Relaxed structures: TeI4

Biaxial strain was applied to TeI4 in the (001) plane. Positive strain is tensile. The atoms and the rest of the lattice relaxed, so that the only stress is the imposed one.

TeI4 (I41/amd), relaxed in HSE06+D3 (VASP):
{"group": "I4_1/amd", "origin": 2, "cell": {"a": 17.353, "c": 11.913}, "sites": [["I", "16h", 0, 0.1244, 0.503], ["I", "16h", 0, 0.1273, 0.0006], ["I", "32i", 0.1182, 0.0075, 0.2395], ["Te", "16h", 0, 0.1136, 0.2305]]}

TeI4 (I41/amd), -2.4% biaxial strain in the (001) plane, relaxed in HSE06+D3 (VASP):
{"group": "I4_1/amd", "origin": 2, "cell": {"a": 16.934, "c": 12.125}, "sites": [["I", "16h", 0, 0.1211, 0.4995], ["I", "16h", 0, 0.1263, 0.0058], ["I", "32i", 0.1208, 0.0025, 0.2393], ["Te", "16h", 0, 0.1113, 0.2316]]}

TeI4 (I41/amd), -2.4% biaxial strain in the (001) plane, relaxed in rev-vdW-DF2 (VASP):
{"group": "I4_1/amd", "origin": 2, "cell": {"a": 16.453, "c": 11.931}, "sites": [["I", "16h", 0, 0.1162, 0.5033], ["I", "16h", 0, 0.1253, 0.996], ["I", "32i", 0.1276, 0.0041, 0.7577], ["Te", "16h", 0, 0.1093, 0.23]]}

TeI4 (I41/amd), -2.4% biaxial strain in the (001) plane, relaxed in r2SCAN+D3(BJ) (VASP):
{"group": "I4_1/amd", "origin": 2, "cell": {"a": 16.578, "c": 12.053}, "sites": [["I", "16h", 0, 0.1178, 0.5011], ["I", "16h", 0, 0.1255, 0.0013], ["I", "32i", 0.1252, 0.002, 0.7595], ["Te", "16h", 0, 0.1095, 0.2303]]}

TeI4 (I41/amd), -1.2% biaxial strain in the (001) plane, relaxed in HSE06+D3 (VASP):
{"group": "I4_1/amd", "origin": 2, "cell": {"a": 17.142, "c": 12.003}, "sites": [["I", "16h", 0, 0.1228, 0.5014], ["I", "16h", 0, 0.1267, 0.0028], ["I", "32i", 0.1195, 0.005, 0.2395], ["Te", "16h", 0, 0.1123, 0.231]]}

TeI4 (I41/amd), -1.2% biaxial strain in the (001) plane, relaxed in rev-vdW-DF2 (VASP):
{"group": "I4_1/amd", "origin": 2, "cell": {"a": 16.655, "c": 11.826}, "sites": [["I", "16h", 0, 0.1177, 0.5049], ["I", "16h", 0, 0.1257, 0.9936], ["I", "32i", 0.1266, 0.0019, 0.7584], ["Te", "16h", 0, 0.1098, 0.2295]]}

TeI4 (I41/amd), -1.2% biaxial strain in the (001) plane, relaxed in r2SCAN+D3(BJ) (VASP):
{"group": "I4_1/amd", "origin": 2, "cell": {"a": 16.782, "c": 11.944}, "sites": [["I", "16h", 0, 0.1193, 0.5028], ["I", "16h", 0, 0.126, 0.9987], ["I", "32i", 0.1241, 0.0002, 0.2401], ["Te", "16h", 0, 0.1102, 0.2297]]}

TeI4 (I41/amd), +1.2% biaxial strain in the (001) plane, relaxed in HSE06+D3 (VASP):
{"group": "I4_1/amd", "origin": 2, "cell": {"a": 17.558, "c": 11.801}, "sites": [["I", "16h", 0, 0.1259, 0.5048], ["I", "16h", 0, 0.1276, 0.9977], ["I", "32i", 0.1168, 0.0098, 0.2397], ["Te", "16h", 0, 0.1146, 0.2299]]}

TeI4 (I41/amd), +1.2% biaxial strain in the (001) plane, relaxed in rev-vdW-DF2 (VASP):
{"group": "I4_1/amd", "origin": 2, "cell": {"a": 17.06, "c": 11.632}, "sites": [["I", "16h", 0, 0.121, 0.5082], ["I", "16h", 0, 0.1264, 0.9892], ["I", "32i", 0.1243, 0.0022, 0.2412], ["Te", "16h", 0, 0.111, 0.2287]]}

TeI4 (I41/amd), +1.2% biaxial strain in the (001) plane, relaxed in r2SCAN+D3(BJ) (VASP):
{"group": "I4_1/amd", "origin": 2, "cell": {"a": 17.19, "c": 11.756}, "sites": [["I", "16h", 0, 0.1225, 0.5057], ["I", "16h", 0, 0.1267, 0.9941], ["I", "32i", 0.1216, 0.0045, 0.2397], ["Te", "16h", 0, 0.1117, 0.2287]]}

TeI4 (I41/amd), +2.4% biaxial strain in the (001) plane, relaxed in HSE06+D3 (VASP):
{"group": "I4_1/amd", "origin": 2, "cell": {"a": 17.766, "c": 11.703}, "sites": [["I", "16h", 0, 0.1275, 0.5065], ["I", "16h", 0, 0.128, 0.9953], ["I", "32i", 0.1155, 0.0122, 0.2399], ["Te", "16h", 0, 0.1157, 0.2294]]}

TeI4 (I41/amd), +2.4% biaxial strain in the (001) plane, relaxed in rev-vdW-DF2 (VASP):
{"group": "I4_1/amd", "origin": 2, "cell": {"a": 17.262, "c": 11.551}, "sites": [["I", "16h", 0, 0.1227, 0.5096], ["I", "16h", 0, 0.1268, 0.9873], ["I", "32i", 0.123, 0.0043, 0.2409], ["Te", "16h", 0, 0.1117, 0.2283]]}

TeI4 (I41/amd), +2.4% biaxial strain in the (001) plane, relaxed in r2SCAN+D3(BJ) (VASP):
{"group": "I4_1/amd", "origin": 2, "cell": {"a": 17.394, "c": 11.669}, "sites": [["I", "16h", 0, 0.1241, 0.5072], ["I", "16h", 0, 0.1271, 0.9921], ["I", "32i", 0.1203, 0.0067, 0.2398], ["Te", "16h", 0, 0.1126, 0.2284]]}

TeI4 (I41/amd), +2.4% biaxial strain in the (001) plane, other dimensions held, relaxed in HSE06+D3 (VASP):
{"group": "I4_1/amd", "origin": 2, "cell": {"a": 17.766, "c": 11.912}, "sites": [["I", "16h", 0, 0.1275, 0.5036], ["I", "16h", 0, 0.1277, 0.0006], ["I", "32i", 0.1153, 0.0117, 0.2408], ["Te", "16h", 0, 0.1154, 0.2308]]}

TeI4 (I41/amd), +2.4% biaxial strain in the (001) plane, other dimensions held, relaxed in rev-vdW-DF2 (VASP):
{"group": "I4_1/amd", "origin": 2, "cell": {"a": 17.262, "c": 11.73}, "sites": [["I", "16h", 0, 0.1226, 0.5068], ["I", "16h", 0, 0.1268, 0.991], ["I", "32i", 0.1226, 0.004, 0.2411], ["Te", "16h", 0, 0.1118, 0.2287]]}

TeI4 (I41/amd), +2.4% biaxial strain in the (001) plane, other dimensions held, relaxed in r2SCAN+D3(BJ) (VASP):
{"group": "I4_1/amd", "origin": 2, "cell": {"a": 17.394, "c": 11.849}, "sites": [["I", "16h", 0, 0.124, 0.5046], ["I", "16h", 0, 0.1271, 0.996], ["I", "32i", 0.1199, 0.0063, 0.24], ["Te", "16h", 0, 0.1125, 0.229]]}
